Hexagonal CrNb3C2N2 from first principles

This crystal was built from TiNb3C2N2 (P-6m2; itself made from NbN by substitution) by replacing Ti by Cr.

Our DFT code relaxed the cell in PBE, with our DFT code's soft PAW datasets, plane waves to 420 eV, Gaussian smearing of 0.1 eV. That geometry also served for LDA (VASP). A copy was also relaxed with the machine-learned potential MACE-MPA-0.

Computing times, on virtual CPUs of a shared Intel Xeon (Granite Rapids) server
Method | k-points | One run
PBE (our DFT code) | 14×14×3 | 1.8 min on 1 CPU
LDA (VASP) | 14×14×3 | not given
MACE-MPA-0 | n/a | under 1 s on 1 CPU
One run is the wall time to compute the 8-atom cell from scratch, at fixed geometry with those k-points, plus any analysis of its bands, orbitals and charges, which differs between methods.

A machine-learned potential finds that this structure, once disturbed, distorts and gains at least 87 meV per atom. The density of states is a broadened average over interpolated bands, and can be 20% or more from the value at the Fermi level itself. PBE: This metal's shear constants change too much with the k-mesh or smearing to give. The formation energy's elemental references include diamond-cubic C. Bulk CrNb3C2N2 was computed with parallel spins. At its relaxed geometry under PBE, the lower of two antiparallel starts ends about 80 meV per magnetic atom lower, so the moment, gap and stability given are not the ground state's.

Hexagonal, P-6m2 (No. 187), with a = 3.023 Å, c = 10.628 Å
C 2g (0, 0, 0.1307)
N 2g (0, 0, 0.3854)
Cr 1f (2/3, 1/3, 1/2)
Nb 1e (2/3, 1/3, 0), 2h (1/3, 2/3, 0.2546)

Property | PBE | MACE-MPA-0 | LDA
Formation energy (eV/atom) | −0.533 | −0.531 | n/a
Spin moment per atom (μB) | 0.25 | n/a | 0.20
Volume per atom (Å³) | 10.51 | 10.73 | n/a
Density of states at E_F (states/eV per atom) | 0.53 | n/a | 0.60
Highest phonon at Γ (cm⁻¹) | 718 | 629 | n/a

It has no band gap in PBE, and the states at the Fermi level are mainly Nb d and Cr d.

At 0 K, PBE finds it unstable in this magnetic order.